ThSc3As4 (Pm-3m)

ThSc3As4 was built from ThAs (Fm-3m) by replacing 75% of the Th by Sc in an ordered pattern.

Structure relaxed by r2SCAN in our DFT code. Relaxed separately: PBEsol (our DFT code) and the machine-learned potential PET-MAD-S 1.6.

Computing times, on virtual CPUs of a shared Intel Xeon (Granite Rapids) server
Method | k-points | One run
r2SCAN (our DFT code) | 6×6×6 | 75 s on 1 CPU
r2SCAN (VASP) | 6×6×6 | not given
PBEsol (our DFT code) | 6×6×6 | 46 s on 1 CPU
SCAN (VASP) | 6×6×6 | not given
PET-MAD-S 1.6 | n/a | under 1 s on 1 CPU
One run is the wall time to compute the 8-atom cell from scratch, at fixed geometry with those k-points, plus any analysis of its bands, orbitals and charges, which differs between methods.

The density of states is a broadened average over interpolated bands, and can be 20% or more from the value at the Fermi level itself.

The crystal is cubic (Pm-3m). Its primitive cell in POSCAR format:
ThSc3As4
1.0
0 -5.6809 0
-5.6809 0 0
0 0 -5.6809
As Sc Th
4 3 1
Direct
0 0 0
0 0.5 0.5
0.5 0 0.5
0.5 0.5 0
0.5 0.5 0.5
0 0.5 0
0 0 0.5
0.5 0 0

Property | r2SCAN | PBEsol | PET-MAD-S 1.6
Formation energy (eV/atom) | −1.536 | −1.322 | −1.509
Volume per atom (Å³) | 22.92 | 22.18 | 22.98
Bulk modulus (GPa) | n/a | 94 | 95
Density of states within 0.4 eV of E_F (states/eV per atom) | 0.26 | 0.28 | n/a
Shear modulus (GPa) | n/a | 54 | 60
Debye temperature from elasticity (K) | n/a | 347 | 365

It has no band gap in r2SCAN.

At 0 K, r2SCAN finds no imaginary vibration at the zone centre. Its r2SCAN energy of mixing from ThAs and ScAs in the Fm-3m structure is +85 meV/atom.